La8N4Te3Se3 (Pm)

La8N4Te3Se3 was built from La8N4S3Se3 (Pm; itself made from La4N2S3 by substitution) by replacing S by Te.

How was it computed?
Structure relaxed by PBEsol in the program VASP. Also run on that structure: the hybrid PBE0@PBE (GPAW). Relaxed separately: the machine-learned potential MACE-MPA-0.

Computing times, on virtual CPUs of a shared server
Method | k-points | One run
PBEsol (VASP) | 3×5×2 | not given
r2SCAN (VASP) | 3×5×2 | not given
PBE0@PBE (GPAW) | 2×3×1 | 4.9 min on 8 CPUs
MACE-MPA-0 | n/a | under 1 s on 1 CPU
One run is the wall time to compute the 18-atom cell from scratch, at fixed geometry with those k-points, plus any analysis of its bands, orbitals and charges, which differs between methods.

Spin-orbit coupling is left out of the properties listed below, though the crystal holds Te.

Where are the atoms?
The crystal is monoclinic (Pm). Its primitive cell in extended XYZ format, in Å:
18
Lattice="6.7836 0 -0.0836 0 4.155 0 -0.1863 0 16.6122" pbc="T T T"
N 5.725 0 9.475
N 4.34 2.077 1.352
N 0.614 0 6.933
N 2.436 2.077 15.298
Te 1.576 2.077 11.635
Te 1.792 0 3.409
Te 4.993 0 13.184
Se 0.08 0 0.066
Se 5.135 2.077 4.89
Se 3.186 2.077 8.178
La 1.715 0 14.194
La 1.276 2.077 5.84
La 4.748 2.077 15.62
La 5.038 2.077 10.592
La 1.245 0 9.222
La 5.098 0 7.118
La 2.033 2.077 1
La 5.049 0 2.486

What does the calculation predict?
Band gap (eV): PBEsol gives 0.67, PBE0@PBE gives 2.08
Formation energy (eV/atom): PBEsol gives −1.754, MACE-MPA-0 gives −1.766
Volume per atom (Å³): PBEsol gives 26.01, MACE-MPA-0 gives 27.29
Bulk modulus (GPa): MACE-MPA-0 gives 54
Harmonic-mean electron mass (m_e): PBEsol gives 0.693

In PBEsol the gap is direct; the valence edge is mainly Te p; the conduction edge is mainly La d.

What is known of its stability?
At 0 K, MACE-MPA-0 finds no imaginary vibration in a supercell of 72 atoms.